Relaxed structures: WMo3O12

In WMo3O12, every W atom was replaced by Cr or Te. Each began in the structure of WMo3O12, and the atoms and the lattice relaxed within its symmetry.

WMo3O12 (Pm), relaxed in LDA+U (SIESTA):
{"group": "Pm", "cell": {"a": 3.795, "b": 3.697, "c": 13.525, "beta": 90.14}, "sites": [["Mo", "1a", 0.5561, 0, 0.3946], ["Mo", "1a", 0.9466, 0, 0.8934], ["Mo", "1b", 0.4428, 0.5, 0.6049], ["O", "1a", 0.0019, 0, 0.0674], ["O", "1a", 0.0203, 0, 0.4139], ["O", "1a", 0.4825, 0, 0.9125], ["O", "1a", 0.5025, 0, 0.5673], ["O", "1a", 0.5252, 0, 0.2704], ["O", "1a", 0.9754, 0, 0.7692], ["O", "1b", 0.005, 0.5, 0.9328], ["O", "1b", 0.026, 0.5, 0.2313], ["O", "1b", 0.4753, 0.5, 0.7295], ["O", "1b", 0.4967, 0.5, 0.4335], ["O", "1b", 0.521, 0.5, 0.0869], ["O", "1b", 0.9787, 0.5, 0.5865], ["W", "1b", 0.044, 0.5, 0.1057]]}

CrMo3O12 (Pm), relaxed in rev-vdW-DF2 (VASP):
{"group": "Pm", "cell": {"a": 3.945, "b": 3.638, "c": 13.943, "beta": 90.01}, "sites": [["Cr", "1b", 0.099, 0.5, 0.0986], ["Mo", "1a", 0.5797, 0, 0.3925], ["Mo", "1a", 0.9131, 0, 0.9043], ["Mo", "1b", 0.4244, 0.5, 0.6051], ["O", "1a", 0.0038, 0, 0.0672], ["O", "1a", 0.0223, 0, 0.4074], ["O", "1a", 0.4714, 0, 0.9166], ["O", "1a", 0.5052, 0, 0.564], ["O", "1a", 0.5356, 0, 0.2722], ["O", "1a", 0.967, 0, 0.784], ["O", "1b", 0.0348, 0.5, 0.2103], ["O", "1b", 0.467, 0.5, 0.7252], ["O", "1b", 0.4987, 0.5, 0.4325], ["O", "1b", 0.5019, 0.5, 0.086], ["O", "1b", 0.9819, 0.5, 0.5893], ["O", "1b", 0.9943, 0.5, 0.9447]]}

CrMo3O12 (Pm), relaxed in LDA+U (SIESTA):
{"group": "Pm", "cell": {"a": 3.843, "b": 3.618, "c": 13.303, "beta": 90.15}, "sites": [["Cr", "1b", 0.0934, 0.5, 0.8989], ["Mo", "1a", 0.5718, 0, 0.6102], ["Mo", "1a", 0.9206, 0, 0.0981], ["Mo", "1b", 0.433, 0.5, 0.3923], ["O", "1a", 0.0021, 0, 0.9301], ["O", "1a", 0.0282, 0, 0.5934], ["O", "1a", 0.4653, 0, 0.0841], ["O", "1a", 0.5062, 0, 0.4352], ["O", "1a", 0.5343, 0, 0.7366], ["O", "1a", 0.9706, 0, 0.2246], ["O", "1b", 0.0315, 0.5, 0.7826], ["O", "1b", 0.4696, 0.5, 0.2661], ["O", "1b", 0.4986, 0.5, 0.5685], ["O", "1b", 0.5048, 0.5, 0.9133], ["O", "1b", 0.9769, 0.5, 0.4102], ["O", "1b", 0.9932, 0.5, 0.0558]]}

TeMo3O12 (Pm), relaxed in rev-vdW-DF2 (VASP):
{"group": "Pm", "cell": {"a": 3.857, "b": 3.754, "c": 13.859, "beta": 90.59}, "sites": [["Mo", "1a", 0.5598, 0, 0.3928], ["Mo", "1a", 0.9411, 0, 0.8979], ["Mo", "1b", 0.4404, 0.5, 0.601], ["O", "1a", 0.0126, 0, 0.0626], ["O", "1a", 0.0154, 0, 0.412], ["O", "1a", 0.4884, 0, 0.9112], ["O", "1a", 0.503, 0, 0.5659], ["O", "1a", 0.5242, 0, 0.2719], ["O", "1a", 0.9824, 0, 0.7771], ["O", "1b", 0.0053, 0.5, 0.9404], ["O", "1b", 0.0249, 0.5, 0.2401], ["O", "1b", 0.4806, 0.5, 0.7225], ["O", "1b", 0.4972, 0.5, 0.4309], ["O", "1b", 0.5177, 0.5, 0.0789], ["O", "1b", 0.985, 0.5, 0.5843], ["Te", "1b", 0.0221, 0.5, 0.1107]]}

CrMo3O12 (Pm), held on the lattice of WMo3O12, relaxed in rev-vdW-DF2 (VASP) (doubtful):
{"group": "Pm", "cell": {"a": 3.869, "b": 3.722, "c": 14.167, "beta": 90.11}, "sites": [["Cr", "1b", 0.0918, 0.5, 0.0962], ["Mo", "1a", 0.5659, 0, 0.3956], ["Mo", "1a", 0.9247, 0, 0.9065], ["Mo", "1b", 0.4372, 0.5, 0.6025], ["O", "1a", 0.0035, 0, 0.0664], ["O", "1a", 0.0196, 0, 0.4122], ["O", "1a", 0.4724, 0, 0.92], ["O", "1a", 0.5034, 0, 0.5647], ["O", "1a", 0.5301, 0, 0.277], ["O", "1a", 0.9705, 0, 0.7878], ["O", "1b", 0.0309, 0.5, 0.2063], ["O", "1b", 0.4715, 0.5, 0.7208], ["O", "1b", 0.4996, 0.5, 0.4321], ["O", "1b", 0.5034, 0.5, 0.0829], ["O", "1b", 0.9834, 0.5, 0.5851], ["O", "1b", 0.9921, 0.5, 0.944]]}
